Crystal record: Zr3Sb2O3 (Cmcm)

This crystal was built from Zr3N2O3 (Cmcm) by replacing N by Sb.

How was it computed?
Our DFT code relaxed the cell in r2SCAN, with our DFT code's soft PAW datasets, plane waves to 500 eV, Gaussian smearing of 0.02 eV. A copy was also relaxed with PBEsol (our DFT code) and the machine-learned potential SevenNet-l3i5.

Computing times, on virtual CPUs of a shared AMD EPYC server
Method | k-points | One run
r2SCAN (our DFT code) | 6×6×2 | 71 s on 1 CPU
r2SCAN (GPAW) | 6×6×2 | not given
PBEsol (our DFT code) | 6×6×2 | 45 s on 1 CPU
r2SCAN+D3(BJ)-ATM (our DFT code) | 6×6×2 | 88 s on 2 CPUs
HSE06 (our DFT code) | 5×5×2 | 2.3 min on 4 CPUs
SevenNet-l3i5 | n/a | 1 s on 1 CPU
One run is the wall time to compute the 16-atom cell from scratch, at fixed geometry with those k-points, plus any analysis of its bands, orbitals and charges, which differs between methods. Semilocal runs correct the energies, forces and stresses of HSE06 (our DFT code) for a coarse k-mesh, and a single run's time leaves them out.

An atom moved by 0.9 Å as the cell relaxed, so its bonds may not be those that it was built with. The cell's proportions changed by 40% as it relaxed. A machine-learned potential finds that this structure, once disturbed, distorts and gains at least 172 meV per atom.

Where are the atoms?
data_Zr3Sb2O3
_symmetry_space_group_name_H-M 'Cmcm'
_symmetry_Int_Tables_number 63
_cell_length_a 5.805
_cell_length_b 11.201
_cell_length_c 10.728
_cell_angle_alpha 90
_cell_angle_beta 90
_cell_angle_gamma 90
loop_
_atom_site_label
_atom_site_fract_x
_atom_site_fract_y
_atom_site_fract_z
Sb1 0 0.6345 0.0675
O1 0 0.2034 0.25
O2 0 0.0469 0.6135
Zr1 0 0.1622 0.75
Zr2 0 0.1417 0.0749

What does the calculation predict?
Formation energy (eV/atom): r2SCAN gives −1.922, PBEsol gives −1.757, SevenNet-l3i5 gives −1.694
Volume per atom (Å³): r2SCAN gives 21.80, PBEsol gives 20.28, SevenNet-l3i5 gives 23.22
Highest TO phonon at Γ (cm⁻¹): PBEsol gives 624, SevenNet-l3i5 gives 612

It has no band gap in r2SCAN.

What is known of its stability?
At 0 K, PBEsol finds it unstable, with imaginary vibration at the zone centre (down to 194i cm⁻¹).